Relaxed structures: AsNbSe4

In a sheet of AsNbSe4, every Nb atom was replaced by V or Ta. Each began in the structure of AsNbSe4, and the atoms and the in-plane lattice relaxed within its symmetry.

A sheet of AsNbSe4, relaxed in r2SCAN (VASP):
6
Lattice="6.3684 0 0 0 3.6082 0 0 0 16.4656" pbc="T T F"
Se 4.25 0 6.498
Se 1.157 1.804 6.645
Nb 3.158 1.804 7.949
As 6.329 0 8.647
Se 4.052 0 9.788
Se 1.218 1.804 9.976

A sheet of AsNbSe4, relaxed in PBE (CP2K):
6
Lattice="6.4124 0 0 0 3.5913 0 0 0 16.4656" pbc="T T F"
Se 4.262 0 6.498
Se 1.147 1.796 6.64
Nb 3.172 1.796 7.979
As 6.379 0 8.599
Se 4.071 0 9.806
Se 1.273 1.796 9.981

A sheet of AsVSe4, unstable to distortion according to a learned potential, relaxed in PBEsol (GPAW):
6
Lattice="6.245 0 0 0 3.2736 0 0 0 16.3447" pbc="T T F"
Se 4.047 0 6.594
Se 1.274 1.637 6.561
As 6.062 0 8.184
V 3.072 1.637 8.184
Se 4.047 0 9.774
Se 1.273 1.637 9.807

A sheet of AsTaSe4, unstable to distortion according to a learned potential, relaxed in PBEsol (GPAW):
6
Lattice="6.3371 0 0 0 3.4592 0 0 0 16.4155" pbc="T T F"
Se 4.223 0 6.505
Se 1.131 1.73 6.606
Ta 3.132 1.73 8.009
As 6.269 0 8.49
Se 4.037 0 9.794
Se 1.275 1.73 9.913

A sheet of AsTaSe4, unstable to distortion according to a learned potential, relaxed in r2SCAN (VASP):
6
Lattice="6.3848 0 0 0 3.5861 0 0 0 16.4155" pbc="T T F"
Se 4.224 0 6.467
Se 1.151 1.793 6.635
Ta 3.165 1.793 7.93
As 6.378 0 8.595
Se 4.055 0 9.745
Se 1.244 1.793 9.945

A sheet of AsTaSe4, unstable to distortion according to a learned potential, relaxed in PBE (CP2K):
6
Lattice="6.429 0 0 0 3.5777 0 0 0 16.4155" pbc="T T F"
Se 4.249 0 6.471
Se 1.157 1.789 6.612
Ta 3.18 1.789 7.964
As 6.41 0 8.549
Se 4.077 0 9.774
Se 1.284 1.789 9.947

A sheet of AsVSe4, held on the lattice of AsNbSe4, relaxed in PBEsol (GPAW):
6
Lattice="6.3334 0 0 0 3.4307 0 0 0 16.4656" pbc="T T F"
Se 4.123 0 6.636
Se 1.216 1.715 6.678
V 3.111 1.715 8.065
As 6.252 0 8.489
Se 4.01 0 9.747
Se 1.342 1.715 9.889
